Relaxed structures: SrCaTi2O6

Hydrostatic pressure was applied to SrCaTi2O6. The atoms and the lattice relaxed at each pressure.

SrCaTi2O6 (P4/mmm), at 2.5 GPa, relaxed in PBE (Quantum ESPRESSO):
{"group": "P4/mmm", "cell": {"a": 3.893, "c": 7.783}, "sites": [["Ca", "1c", 0.5, 0.5, 0], ["O", "1a", 0, 0, 0], ["O", "1b", 0, 0, 0.5], ["O", "4i", 0, 0.5, 0.2445], ["Sr", "1d", 0.5, 0.5, 0.5], ["Ti", "2g", 0, 0, 0.2468]]}

SrCaTi2O6 (P4/mmm), at 5 GPa, relaxed in PBE (Quantum ESPRESSO):
{"group": "P4/mmm", "cell": {"a": 3.876, "c": 7.748}, "sites": [["Ca", "1c", 0.5, 0.5, 0], ["O", "1a", 0, 0, 0], ["O", "1b", 0, 0, 0.5], ["O", "4i", 0, 0.5, 0.2444], ["Sr", "1d", 0.5, 0.5, 0.5], ["Ti", "2g", 0, 0, 0.2469]]}

SrCaTi2O6 (P4/mmm), at 7.5 GPa, relaxed in PBE (Quantum ESPRESSO):
{"group": "P4/mmm", "cell": {"a": 3.86, "c": 7.716}, "sites": [["Ca", "1c", 0.5, 0.5, 0], ["O", "1a", 0, 0, 0], ["O", "1b", 0, 0, 0.5], ["O", "4i", 0, 0.5, 0.2444], ["Sr", "1d", 0.5, 0.5, 0.5], ["Ti", "2g", 0, 0, 0.2469]]}
